Computed properties of BaSrMg (Imma)

BaSrMg was derived from BaCaMg (Imma) by replacing Ca by Sr.

We optimised the atoms and lattice with plane-wave r2SCAN in our DFT code, keeping the symmetry. For comparison we relaxed it with PBEsol (our DFT code).

Computing times, on virtual CPUs of a shared AMD EPYC server
Method | k-points | One run
r2SCAN (our DFT code) | 7×7×7 | 97 s on 1 CPU
PBEsol (our DFT code) | 7×7×7 | 54 s on 1 CPU
MS-PBEl (VASP) | 7×7×7 | not given
LAK (VASP) | 7×7×7 | not given
HSE06 (our DFT code) | 6×6×6 | 67 s on 6 CPUs
HSE12s (our DFT code) | 6×6×6 | 70 s on 6 CPUs
One run is the wall time to compute the 6-atom cell from scratch, at fixed geometry with those k-points, plus any analysis of its bands, orbitals and charges, which differs between methods.

A machine-learned potential finds that this structure, once disturbed, distorts and gains at least 27 meV per atom. The plasma energy is the unscreened one, from the bands' slopes on the Fermi surface, which was sampled on a fine grid of its own, and not on the k-mesh. It is not the plasmon's energy, which is shifted by transitions between bands. Among metals that have been measured, Drude fits to optical data mostly come within 10% of such values for simple and noble metals. They are up to about 40% lower for transition metals and their compounds, and lower still for strongly correlated ones. The mean over directions is a root mean square. The product ρλ of resistivity and mean free path follows from the Fermi surface alone, which was sampled on a fine grid of its own, and not on the k-mesh. It assumes one mean free path λ for all electrons, and gives neither ρ nor λ by itself. The smaller it is, the less resistivity a thin film's or wire's surfaces add. As a guide to real films it is rough: among metals that have been measured, fits to resistivity against thickness match it for some, and are larger for most, at times tenfold. The mean over directions is a harmonic one.

{"space_group": "Imma (No. 74)", "abc_angstrom": [7.38, 7.981, 9.77], "angles": [90, 90, 90], "sites": [["Mg", "4c", 0.25, 0.25, 0.25], ["Sr", "4a", 0, 0, 0], ["Ba", "4e", 0, 0.25, 0.6066]]}

Property | r2SCAN | PBEsol
Formation energy (eV/atom) | 0.038 | 0.020
Volume per atom (Å³) | 47.96 | 44.28
Drude plasma energy (mean over directions), in eV | 2.51 | 2.36
Resistivity times mean free path, ρλ (mean over directions), in 10⁻¹⁶ Ω m² | 25.2 | 26.4

It has no band gap in r2SCAN. It has none in HSE06 or HSE12s either.

At 0 K, the machine-learned potential PET-MAD-S 1.6 finds no imaginary vibration in a supercell of 48 atoms. In r2SCAN it is unstable against its elements.